Relaxed structures: Pr2O3

A uniaxial stress strained Pr2O3 along [1-100]. Positive strain is tensile. The atoms and the rest of the lattice relaxed, so that the only stress is the imposed one.

Pr2O3 (P-3m1), spin-polarized, relaxed in PBE:
{"group": "P-3m1", "cell": {"a": 3.832, "c": 6.012}, "sites": [["O", "1a", 0, 0, 0], ["O", "2d", "1/3", "2/3", 0.6475], ["Pr", "2d", "1/3", "2/3", 0.244]]}

Pr2O3 (P-3m1), -1.5% uniaxial strain along [1-100], spin-polarized, relaxed in PBE:
{"group": "C2/m", "cell": {"a": 6.537, "b": 3.87, "c": 6.034, "beta": 90.88}, "sites": [["O", "2a", 0, 0, 0], ["O", "4i", 0.1667, 0.5, 0.3531], ["Pr", "4i", 0.1723, 0.5, 0.7556]]}

Pr2O3 (P-3m1), -3% uniaxial strain along [1-100], spin-polarized, relaxed in PBE:
{"group": "C2/m", "cell": {"a": 6.438, "b": 3.908, "c": 6.067, "beta": 91.6}, "sites": [["O", "2a", 0, 0, 0], ["O", "4i", 0.1675, 0.5, 0.3539], ["Pr", "4i", 0.1769, 0.5, 0.7548]]}

Pr2O3 (P-3m1), -4.5% uniaxial strain along [1-100], spin-polarized, relaxed in PBE:
{"group": "C2/m", "cell": {"a": 6.339, "b": 3.946, "c": 6.107, "beta": 92.16}, "sites": [["O", "2a", 0, 0, 0], ["O", "4i", 0.1689, 0.5, 0.3546], ["Pr", "4i", 0.1807, 0.5, 0.7538]]}

Pr2O3 (P-3m1), -4.5% uniaxial strain along [1-100], other dimensions held, spin-polarized, relaxed in PBE:
{"group": "C2/m", "cell": {"a": 6.338, "b": 3.832, "c": 6.012, "beta": 90.0}, "sites": [["O", "2a", 0, 0, 0], ["O", "4i", 0.1693, 0.5, 0.3548], ["Pr", "4i", 0.1714, 0.5, 0.7576]]}
